Relaxed structures: MgAu2Sn

One point defect at a time was put into MgAu2Sn: Mg-on-Sn antisite; B interstitial. The perfect cell has 32 atoms. Its lattice was held, and the atoms relaxed.

MgAu2Sn (P4/mmm), relaxed in r2SCAN:
{"group": "P4/mmm", "cell": {"a": 3.602, "c": 6.008}, "sites": [["Au", "2h", 0.5, 0.5, 0.2331], ["Mg", "1a", 0, 0, 0], ["Sn", "1b", 0, 0, 0.5]]}

MgAu2Sn (P4/mmm), relaxed in PBEsol:
{"group": "P4/mmm", "cell": {"a": 3.555, "c": 6.036}, "sites": [["Au", "2h", 0.5, 0.5, 0.2332], ["Mg", "1a", 0, 0, 0], ["Sn", "1b", 0, 0, 0.5]]}

A neutral Mg-on-Sn antisite in MgAu2Sn (P4/mmm), 32-atom cell, relaxed in r2SCAN:
{"group": "I4/mmm", "cell": {"a": 10.187, "c": 12.015}, "sites": [["Au", "16n", 0, 0.2373, 0.1286], ["Au", "16n", 0, 0.2545, 0.3639], ["Mg", "2a", 0, 0, 0], ["Mg", "4d", 0, 0.5, 0.25], ["Mg", "4e", 0, 0, 0.2538], ["Mg", "8f", 0.25, 0.25, 0.25], ["Sn", "2b", 0, 0, 0.5], ["Sn", "4c", 0, 0.5, 0], ["Sn", "8h", 0.2498, 0.2498, 0]]}

A neutral Mg-on-Sn antisite in MgAu2Sn (P4/mmm), 32-atom cell, relaxed in PBEsol:
{"group": "I4/mmm", "cell": {"a": 10.055, "c": 12.072}, "sites": [["Au", "16n", 0, 0.2394, 0.1302], ["Au", "16n", 0, 0.2529, 0.3655], ["Mg", "2a", 0, 0, 0], ["Mg", "4d", 0, 0.5, 0.25], ["Mg", "4e", 0, 0, 0.2532], ["Mg", "8f", 0.25, 0.25, 0.25], ["Sn", "2b", 0, 0, 0.5], ["Sn", "4c", 0, 0.5, 0], ["Sn", "8h", 0.2486, 0.2486, 0]]}

A neutral B interstitial in MgAu2Sn (P4/mmm), 32-atom cell, relaxed in r2SCAN:
{"group": "Fmm2", "cell": {"a": 14.406, "b": 14.406, "c": 12.015}, "sites": [["Au", "8d", 0.1314, 0, 0.4976], ["Au", "8d", 0.1338, 0, 0.9915], ["Au", "8d", 0.1369, 0, 0.7609], ["Au", "8d", 0.1456, 0, 0.2652], ["Au", "16e", 0.1174, 0.247, 0.755], ["Au", "16e", 0.1226, 0.2473, 0.4867], ["B", "4a", 0, 0, 0.218], ["Mg", "8c", 0, 0.1166, 0.8726], ["Mg", "8c", 0, 0.1211, 0.3717], ["Mg", "16e", 0.2483, 0.1336, 0.8765], ["Sn", "8c", 0, 0.1145, 0.6234], ["Sn", "8c", 0, 0.137, 0.1169], ["Sn", "16e", 0.2492, 0.1313, 0.1254]]}

A neutral B interstitial in MgAu2Sn (P4/mmm), 32-atom cell, relaxed in PBEsol:
{"group": "Fmm2", "cell": {"a": 14.22, "b": 14.22, "c": 12.072}, "sites": [["Au", "8d", 0.1351, 0, 0.4991], ["Au", "8d", 0.1367, 0, 0.9889], ["Au", "8d", 0.1395, 0, 0.7585], ["Au", "8d", 0.1466, 0, 0.2674], ["Au", "16e", 0.1151, 0.247, 0.7556], ["Au", "16e", 0.1197, 0.2475, 0.4872], ["B", "4a", 0, 0, 0.2214], ["Mg", "8c", 0, 0.1144, 0.8718], ["Mg", "8c", 0, 0.1191, 0.3727], ["Mg", "16e", 0.2486, 0.1359, 0.8762], ["Sn", "8c", 0, 0.1147, 0.6231], ["Sn", "8c", 0, 0.1333, 0.1152], ["Sn", "16e", 0.2476, 0.1328, 0.1253]]}
